Relaxed structures from a DFT study of interstitial N in Ga2O3 (R-3c)

They can include metastable forms and reference structures, such as a clean host or a free molecule. Learned potentials proposed many of the starting structures, and made any amorphous part.

A periodic cell (Ga32NO48, charge +3), relaxed in DD-RSH-CAM:
81
Lattice="-4.9855 -8.6352 0 -9.971 0 0 -4.9855 -2.8784 -8.9624" pbc="T T T"
Ga -15.037 -8.712 -8.773
Ga -12.352 -4.351 -8.773
Ga -7.499 -4.208 -8.772
Ga -9.969 -8.635 -8.597
O -13.994 -10.038 -7.875
O -14.243 -6.806 -7.928
O -16.225 -5.848 -7.925
O -14.402 -4.614 -7.929
O -9.169 -4.449 -7.874
O -11.728 -2.782 -7.875
O -9.006 -10.115 -7.838
O -16.684 -8.758 -7.844
O -11.731 -8.729 -7.836
O -9.169 -7.06 -7.836
O -11.49 -5.756 -7.846
O -6.718 -2.754 -7.846
N -14.957 -5.756 -7.381
Ga -9.968 -2.879 -7.059
Ga -7.466 -7.257 -6.943
Ga -12.414 -7.158 -6.944
Ga -5.041 -2.857 -6.945
Ga -17.473 -10.113 -6.443
Ga -12.482 -10.034 -6.442
Ga -9.923 -5.761 -6.443
O -15.735 -10.237 -5.634
O -10.749 -10.192 -5.603
O -13.246 -8.463 -5.637
O -8.232 -8.536 -5.604
O -10.923 -7.183 -5.603
O -8.179 -5.889 -5.636
O -10.687 -4.197 -5.634
O -13.467 -2.926 -5.638
O -8.469 -2.843 -5.633
O -15.962 -7.27 -5.514
O -13.137 -5.878 -5.518
O -5.791 -4.127 -5.517
Ga -14.952 -5.755 -5.339
Ga -14.953 -8.724 -4.781
Ga -9.968 -8.637 -4.798
Ga -12.386 -4.274 -4.783
Ga -7.554 -4.277 -4.781
Ga -9.968 -2.879 -4.262
Ga -12.424 -7.186 -4.141
Ga -7.484 -7.234 -4.141
Ga -5.012 -2.851 -4.142
O -6.492 -8.655 -3.355
O -11.479 -8.633 -3.37
O -14.214 -7.26 -3.409
O -9.211 -7.328 -3.37
O -11.691 -5.613 -3.355
O -6.657 -5.643 -3.407
O -4.054 -4.369 -3.414
O -8.984 -4.307 -3.387
O -11.699 -3.019 -3.387
O -6.738 -3.002 -3.355
O -9.226 -1.31 -3.386
O -4.23 -1.308 -3.37
Ga -9.955 -5.765 -2.597
Ga -7.476 -1.424 -2.598
Ga -2.504 -1.448 -2.597
Ga -4.982 -5.758 -2.394
Ga -14.98 -8.589 -1.986
Ga -9.969 -8.636 -1.956
Ga -12.489 -4.365 -1.986
Ga -7.421 -4.321 -1.985
O -10.734 -4.492 -1.194
O -8.187 -2.738 -1.195
O -10.981 -1.411 -1.193
O -13.256 -8.81 -1.122
O -8.231 -8.727 -1.141
O -10.762 -7.088 -1.14
O -5.749 -7.061 -1.102
O -13.443 -5.77 -1.103
O -8.472 -5.704 -1.121
O -5.726 -4.447 -1.101
O -3.193 -2.765 -1.124
O -5.927 -1.461 -1.139
Ga -9.966 -2.88 -0.819
Ga -12.502 -7.241 -0.301
Ga -7.494 -7.142 -0.3
Ga -4.925 -2.893 -0.301

A periodic cell (Ga32NO48, charge +4, atomic moments summing to 0.8 μB), relaxed in r2SCAN:
81
Lattice="-4.9855 -8.6352 0 -9.971 0 0 -4.9855 -2.8784 -8.9624" pbc="T T T"
Ga -7.479 -4.319 -8.915
Ga -14.987 -8.666 -8.635
Ga -9.933 -8.645 -8.637
Ga -12.477 -4.281 -8.633
O -11.749 -8.653 -7.915
O -14.092 -7.087 -7.909
O -11.555 -5.844 -7.907
O -13.948 -10.074 -7.845
O -8.985 -10.074 -7.844
O -16.698 -8.771 -7.844
O -9.234 -7.041 -7.844
O -6.569 -5.672 -7.777
O -14.216 -4.474 -7.843
O -9.102 -4.429 -7.776
O -6.764 -2.848 -7.779
O -11.715 -2.743 -7.843
Ga -7.493 -7.237 -7.056
Ga -10.001 -2.85 -7.056
Ga -4.949 -2.869 -7.057
Ga -12.468 -7.198 -6.769
Ga -17.452 -10.077 -6.417
Ga -12.503 -10.008 -6.414
Ga -14.882 -5.762 -6.414
Ga -10.018 -5.824 -6.413
Ga -7.484 -4.321 -6.228
O -15.704 -10.186 -5.62
O -10.767 -10.227 -5.623
O -8.26 -8.511 -5.619
O -15.939 -7.154 -5.621
O -8.259 -5.908 -5.648
O -10.693 -4.213 -5.621
O -5.719 -4.199 -5.649
O -13.435 -2.899 -5.62
O -8.467 -2.853 -5.647
O -13.239 -8.497 -5.536
O -10.957 -7.219 -5.534
O -13.203 -5.88 -5.536
Ga -9.985 -8.687 -4.764
Ga -14.994 -8.602 -4.765
Ga -12.416 -4.304 -4.764
Ga -7.547 -7.186 -4.28
Ga -4.963 -2.943 -4.281
Ga -9.929 -2.826 -4.279
Ga -12.463 -7.198 -4.034
O -6.52 -8.571 -3.399
O -9.207 -7.319 -3.359
O -6.777 -5.431 -3.42
O -8.793 -4.369 -3.418
O -4.015 -4.316 -3.361
O -6.865 -3.157 -3.416
O -11.64 -3.022 -3.398
O -4.278 -1.361 -3.398
O -9.214 -1.319 -3.358
O -11.504 -8.7 -3.323
O -14.244 -7.28 -3.323
O -11.648 -5.612 -3.322
N -7.479 -4.318 -3.133
Ga -2.495 -1.44 -2.69
Ga -9.938 -5.811 -2.446
Ga -4.96 -5.701 -2.448
Ga -7.545 -1.448 -2.444
Ga -10.011 -8.672 -1.956
Ga -14.972 -8.591 -1.956
Ga -12.416 -4.33 -1.955
O -8.254 -8.782 -1.188
O -3.232 -2.759 -1.185
O -10.957 -1.421 -1.185
O -13.244 -8.767 -1.105
O -10.721 -7.089 -1.104
O -5.781 -7.049 -1.1
O -8.463 -5.79 -1.084
O -13.434 -5.74 -1.105
O -10.69 -4.427 -1.1
O -5.717 -4.436 -1.086
O -8.26 -2.737 -1.08
O -5.969 -1.484 -1.098
Ga -7.48 -4.323 -0.492
Ga -7.516 -7.27 -0.312
Ga -12.466 -7.198 -0.308
Ga -4.911 -2.878 -0.312
Ga -10.013 -2.814 -0.31
